Relaxed structures: Hf3Zr2S5Se5

One point defect at a time was put into Hf3Zr2S5Se5: S-on-Se antisite (site 1 of 5); Se vacancy (site 4 of 5). The perfect cell has 45 atoms. Its lattice was held, and the atoms relaxed.

Hf3Zr2S5Se5 (P3m1), relaxed in r2SCAN+D3(BJ) (VASP):
{"group": "P3m1", "cell": {"a": 3.699, "c": 30.128}, "sites": [["Hf", "1a", 0, 0, 0.3959], ["Hf", "1a", 0, 0, 0.596], ["Hf", "1a", 0, 0, 0.796], ["S", "1b", "1/3", "2/3", 0.3503], ["S", "1b", "1/3", "2/3", 0.5504], ["S", "1b", "1/3", "2/3", 0.7504], ["S", "1c", "2/3", "1/3", 0.0515], ["S", "1c", "2/3", "1/3", 0.2514], ["Se", "1b", "1/3", "2/3", 0.1508], ["Se", "1b", "1/3", "2/3", 0.9508], ["Se", "1c", "2/3", "1/3", 0.4488], ["Se", "1c", "2/3", "1/3", 0.6489], ["Se", "1c", "2/3", "1/3", 0.8489], ["Zr", "1a", 0, 0, 0.0049], ["Zr", "1a", 0, 0, 0.2049]]}

Hf3Zr2S5Se5 (P3m1), relaxed in rev-vdW-DF2 (VASP):
{"group": "P3m1", "cell": {"a": 3.688, "c": 29.971}, "sites": [["Hf", "1a", 0, 0, 0.2041], ["Hf", "1a", 0, 0, 0.404], ["Hf", "1a", 0, 0, 0.604], ["S", "1b", "1/3", "2/3", 0.7478], ["S", "1b", "1/3", "2/3", 0.9479], ["S", "1c", "2/3", "1/3", 0.2506], ["S", "1c", "2/3", "1/3", 0.4505], ["S", "1c", "2/3", "1/3", 0.6505], ["Se", "1b", "1/3", "2/3", 0.1498], ["Se", "1b", "1/3", "2/3", 0.3498], ["Se", "1b", "1/3", "2/3", 0.5498], ["Se", "1c", "2/3", "1/3", 0.0505], ["Se", "1c", "2/3", "1/3", 0.8503], ["Zr", "1a", 0, 0, 0.7951], ["Zr", "1a", 0, 0, 0.9952]]}

A neutral S-on-Se antisite (site 1 of 5) in Hf3Zr2S5Se5 (P3m1), 45-atom cell, relaxed in r2SCAN+D3(BJ) (VASP):
{"group": "P31m", "cell": {"a": 6.407, "c": 30.128}, "sites": [["Hf", "3c", 0, 0.3299, 0.203], ["Hf", "3c", 0, "1/3", 0.6039], ["Hf", "3c", 0, 0.3333, 0.4036], ["S", "1a", 0, 0, 0.1562], ["S", "1a", 0, 0, 0.7488], ["S", "1a", 0, 0, 0.9492], ["S", "2b", "1/3", "2/3", 0.7488], ["S", "2b", "1/3", "2/3", 0.9492], ["S", "3c", 0, 0.6641, 0.2488], ["S", "3c", 0, 0.6667, 0.6495], ["S", "3c", 0, 0.6667, 0.4492], ["Se", "1a", 0, 0, 0.3506], ["Se", "1a", 0, 0, 0.551], ["Se", "2b", "1/3", "2/3", 0.1502], ["Se", "2b", "1/3", "2/3", 0.3506], ["Se", "2b", "1/3", "2/3", 0.551], ["Se", "3c", 0, 0.6667, 0.8494], ["Se", "3c", 0, 0.6672, 0.0498], ["Zr", "3c", 0, 0.3333, 0.7954], ["Zr", "3c", 0, 0.3334, 0.9957]]}

A neutral S-on-Se antisite (site 1 of 5) in Hf3Zr2S5Se5 (P3m1), 45-atom cell, relaxed in rev-vdW-DF2 (VASP):
{"group": "P31m", "cell": {"a": 6.388, "c": 29.971}, "sites": [["Hf", "3c", 0, 0.3299, 0.2028], ["Hf", "3c", 0, "1/3", 0.6042], ["Hf", "3c", 0, 0.3333, 0.4037], ["S", "1a", 0, 0, 0.1549], ["S", "1a", 0, 0, 0.7482], ["S", "1a", 0, 0, 0.9483], ["S", "2b", "1/3", "2/3", 0.7482], ["S", "2b", "1/3", "2/3", 0.9483], ["S", "3c", 0, 0.6641, 0.2496], ["S", "3c", 0, 0.6667, 0.6507], ["S", "3c", 0, 0.6667, 0.4502], ["Se", "1a", 0, 0, 0.3494], ["Se", "1a", 0, 0, 0.5499], ["Se", "2b", "1/3", "2/3", 0.1487], ["Se", "2b", "1/3", "2/3", 0.3494], ["Se", "2b", "1/3", "2/3", 0.5499], ["Se", "3c", 0, "2/3", 0.8506], ["Se", "3c", 0, 0.6673, 0.0508], ["Zr", "3c", 0, 0.3333, 0.7954], ["Zr", "3c", 0, 0.3334, 0.9956]]}
